K2CuNiF6 (P4mm)

The starting structure is that of K2MgCuF6 (P4/mmm), with Mg replaced by Ni.

VASP relaxed the atoms and the lattice in PBE+U, with PBE PAW potentials (F, K_sv, Ni_pv, Cu), a 520 eV cutoff, Gaussian smearing of 0.05 eV, U = 6.2 eV on Ni d and 6×6×2 k-points along the computed cell's own vectors. r2SCAN was run once at that geometry, with no U, from the same starting spins. The spins are collinear and spin–orbit coupling is left out, so no moment has an orbital part. An atom's moment is the part within a sphere round it, so the atoms' moments needn't add up to the cell's. In a test, such moments on V to Ni lay typically 0.2 to 0.4 μB from measured ordered moments. In a test, a search of spin orders like the one below ended with antiparallel spins for three in four known antiferromagnets, and with parallel ones for seven in eight ferromagnets.

Computing times, on virtual CPUs of a shared Intel Xeon server
Method | k-points | Work | Runs | Total CPU time
PBE+U (VASP) | 6×6×2 | 1 cell of 20 atoms, relaxed | 20 | 14 h
r2SCAN (VASP) | 6×6×2 | 1 cell of 20 atoms, fixed geometry | 1 | 97 min
A total includes any relaxation, mostly from another method's geometry, and further runs for band edges, spin states, other properties or references, whose cells and meshes can differ.

The relaxed crystal lies within 0.1 Å of the higher symmetry P4/mmm. In a test of crystals so near a higher symmetry, about one in twenty had stopped over 1 meV per atom short of its minimum. In a metal, r2SCAN tends to overstate moments. The PBE+U formation energy is against the pure elements, each relaxed by the same method but with no U on Ni. It includes the fitted corrections of Wang et al. (2021) that the Materials Project uses: −0.462 eV for each F and −2.541 eV for each Ni. In a test on known compounds, such values lay typically 0.05 eV per atom from measured enthalpies, and over 0.18 in one case of ten. It doesn't show whether the crystal is stable against other compounds.

Net spin moment of the 20-atom cell: PBE+U gives 0.00 μB, r2SCAN gives 0.01 μB
Formation energy: PBE+U gives −2.515 eV/atom
Volume: PBE+U gives 13.57 Å³ per atom

In PBE+U the state given has antiparallel spins that cancel, and no gap or one of under 0.1 eV. Its spins started with sizes of 1 μB on Ni and 1 μB on Cu. The cell was doubled to hold this order. The crystal was first relaxed from a start with parallel spins, and two other patterns of signs were then tried at that geometry. The lower lay 18 meV per atom of Cu or Ni below the first state, so it was relaxed in its turn and is the one given. The first had parallel spins, with a net moment of 5.98 μB for this cell. An order that wasn't tried may lie lower. The relaxation kept the symmetry of the atoms and their starting spins. Any distortions of under 0.02 Å were then averaged out. The crystal started in the space group P4/mmm and ended in P4mm. That change may belong to this one state at 0 K, and need not be seen in a sample.

The crystal is tetragonal (P4mm). Its 20-atom cell in POSCAR format:
K2CuNiF6
1.0
4.0862 0 0
0 4.0862 0
0 0 16.2527
F K Ni Cu
12 4 2 2
Direct
0 0 0.125
0 0 0.375
0 0.5 0.9996
0 0.5 0.2504
0.5 0 0.9996
0.5 0 0.2504
0 0 0.625
0 0 0.875
0 0.5 0.4996
0 0.5 0.7504
0.5 0 0.4996
0.5 0 0.7504
0.5 0.5 0.1241
0.5 0.5 0.3759
0.5 0.5 0.6241
0.5 0.5 0.8759
0 0 0.2503
0 0 0.7503
0 0 0.9998
0 0 0.4998

Spin moments in μB, in the same order of atoms:
PBE+U: 0.06 −0.03 0.08 0.04 0.08 0.04 −0.06 0.03 −0.08 −0.04 −0.08 −0.04 0.00 0.00 0.00 0.00 1.85 −1.85 0.72 −0.72
r2SCAN: −0.06 0.01 −0.08 −0.06 −0.08 −0.06 0.06 −0.02 0.08 0.06 0.08 0.06 0.00 0.00 0.00 0.00 −1.77 1.77 −0.75 0.75